Relaxed structures: Sn2S3Te

In Sn2S3Te, every Sn atom was replaced by Ti, Ge or Zr. Each began in the structure of Sn2S3Te, and the atoms and the lattice relaxed within its symmetry.

Sn2S3Te (Pmn21), relaxed in rVV10 (our DFT code):
{"group": "Pmn2_1", "cell": {"a": 3.777, "b": 6.725, "c": 12.573}, "sites": [["S", "2a", 0, 0.0739, 0.614], ["S", "2a", 0, 0.7381, 0.3804], ["S", "2a", 0, 0.7765, 0.8754], ["Sn", "2a", 0, 0.0974, 0.0008], ["Sn", "2a", 0, 0.3911, 0.4911], ["Te", "2a", 0, 0.433, 0.1494]]}

Sn2S3Te (Pmn21), relaxed in r2SCAN+rVV10 (our DFT code):
{"group": "Pmn2_1", "cell": {"a": 3.791, "b": 6.502, "c": 12.626}, "sites": [["S", "2a", 0, 0.086, 0.6095], ["S", "2a", 0, 0.7496, 0.3832], ["S", "2a", 0, 0.7538, 0.8818], ["Sn", "2a", 0, 0.0811, 0.9984], ["Sn", "2a", 0, 0.4119, 0.4957], ["Te", "2a", 0, 0.4203, 0.1424]]}

Sn2S3Te (Pmn21), relaxed in rev-vdW-DF2 (CP2K):
{"group": "Pmn2_1", "cell": {"a": 3.871, "b": 6.655, "c": 12.3}, "sites": [["S", "2a", 0, 0.0841, 0.6155], ["S", "2a", 0, 0.7476, 0.3762], ["S", "2a", 0, 0.7569, 0.8752], ["Sn", "2a", 0, 0.0839, 0.9984], ["Sn", "2a", 0, 0.4096, 0.4966], ["Te", "2a", 0, 0.4214, 0.149]]}

Ti2S3Te (Pmn21), relaxed in r2SCAN+rVV10 (our DFT code):
{"group": "Pmn2_1", "cell": {"a": 3.444, "b": 6.067, "c": 12.775}, "sites": [["S", "2a", 0, 0.0756, 0.6046], ["S", "2a", 0, 0.738, 0.3916], ["S", "2a", 0, 0.7543, 0.8867], ["Te", "2a", 0, 0.42, 0.1419], ["Ti", "2a", 0, 0.0799, 0.9933], ["Ti", "2a", 0, 0.3994, 0.4929]]}

Ti2S3Te (Pmn21), relaxed in rev-vdW-DF2 (CP2K):
{"group": "Pmn2_1", "cell": {"a": 3.429, "b": 6.048, "c": 12.744}, "sites": [["S", "2a", 0, 0.069, 0.6066], ["S", "2a", 0, 0.7314, 0.3896], ["S", "2a", 0, 0.7607, 0.8844], ["Te", "2a", 0, 0.4266, 0.1447], ["Ti", "2a", 0, 0.0857, 0.9927], ["Ti", "2a", 0, 0.3926, 0.493]]}

Ge2S3Te (Pmn21), unstable to distortion according to a learned potential, relaxed in r2SCAN+rVV10 (our DFT code):
{"group": "Pmn2_1", "cell": {"a": 3.297, "b": 6.846, "c": 12.544}, "sites": [["Ge", "2a", 0, 0.1752, 0.0067], ["Ge", "2a", 0, 0.2975, 0.4907], ["S", "2a", 0, 0.0181, 0.6028], ["S", "2a", 0, 0.7454, 0.389], ["S", "2a", 0, 0.7704, 0.8745], ["Te", "2a", 0, 0.4709, 0.1472]]}

Ge2S3Te (Pmn21), unstable to distortion according to a learned potential, relaxed in rev-vdW-DF2 (CP2K) (doubtful: it relaxed to a cell whose proportions differ from the given one's by over 8%):
{"group": "Pmn2_1", "cell": {"a": 3.408, "b": 6.453, "c": 12.577}, "sites": [["Ge", "2a", 0, 0.1194, 0.003], ["Ge", "2a", 0, 0.3581, 0.484], ["S", "2a", 0, 0.059, 0.6075], ["S", "2a", 0, 0.7324, 0.3883], ["S", "2a", 0, 0.7975, 0.8773], ["Te", "2a", 0, 0.4401, 0.1509]]}

Zr2S3Te (Pmn21), relaxed in rVV10 (our DFT code):
{"group": "Pmn2_1", "cell": {"a": 3.774, "b": 6.537, "c": 12.722}, "sites": [["S", "2a", 0, 0.0855, 0.6079], ["S", "2a", 0, 0.7433, 0.8833], ["S", "2a", 0, 0.7509, 0.3857], ["Te", "2a", 0, 0.4111, 0.1468], ["Zr", "2a", 0, 0.0735, 0.9939], ["Zr", "2a", 0, 0.4137, 0.4933]]}

Zr2S3Te (Pmn21), relaxed in r2SCAN+rVV10 (our DFT code):
{"group": "Pmn2_1", "cell": {"a": 3.752, "b": 6.489, "c": 12.782}, "sites": [["S", "2a", 0, 0.0861, 0.6059], ["S", "2a", 0, 0.7425, 0.8856], ["S", "2a", 0, 0.7517, 0.3878], ["Te", "2a", 0, 0.4108, 0.1435], ["Zr", "2a", 0, 0.0729, 0.9944], ["Zr", "2a", 0, 0.415, 0.4938]]}

Zr2S3Te (Pmn21), relaxed in rev-vdW-DF2 (CP2K):
{"group": "Pmn2_1", "cell": {"a": 3.728, "b": 6.457, "c": 12.764}, "sites": [["S", "2a", 0, 0.0849, 0.6084], ["S", "2a", 0, 0.7432, 0.883], ["S", "2a", 0, 0.7506, 0.3848], ["Te", "2a", 0, 0.4109, 0.1469], ["Zr", "2a", 0, 0.0739, 0.9939], ["Zr", "2a", 0, 0.4139, 0.494]]}

Ge2S3Te (Pmn21), held on the lattice of Sn2S3Te, relaxed in rVV10 (our DFT code):
{"group": "Pmn2_1", "cell": {"a": 3.777, "b": 6.725, "c": 12.573}, "sites": [["Ge", "2a", 0, 0.1402, 0.9834], ["Ge", "2a", 0, 0.3039, 0.5117], ["S", "2a", 0, 0.0162, 0.6109], ["S", "2a", 0, 0.7444, 0.3761], ["S", "2a", 0, 0.8036, 0.8933], ["Te", "2a", 0, 0.4579, 0.1356]]}

Ge2S3Te (Pmn21), held on the lattice of Sn2S3Te, relaxed in r2SCAN+rVV10 (our DFT code):
{"group": "Pmn2_1", "cell": {"a": 3.791, "b": 6.501, "c": 12.627}, "sites": [["Ge", "2a", 0, 0.0977, 0.9969], ["Ge", "2a", 0, 0.3782, 0.496], ["S", "2a", 0, 0.0711, 0.5997], ["S", "2a", 0, 0.7363, 0.3937], ["S", "2a", 0, 0.7783, 0.8911], ["Te", "2a", 0, 0.4293, 0.1334]]}

Ge2S3Te (Pmn21), held on the lattice of Sn2S3Te, relaxed in rev-vdW-DF2 (CP2K):
{"group": "Pmn2_1", "cell": {"a": 3.872, "b": 6.655, "c": 12.295}, "sites": [["Ge", "2a", 0, 0.1255, 0.9941], ["Ge", "2a", 0, 0.3418, 0.4982], ["S", "2a", 0, 0.0429, 0.6062], ["S", "2a", 0, 0.7139, 0.385], ["S", "2a", 0, 0.8059, 0.8846], ["Te", "2a", 0, 0.4518, 0.1429]]}
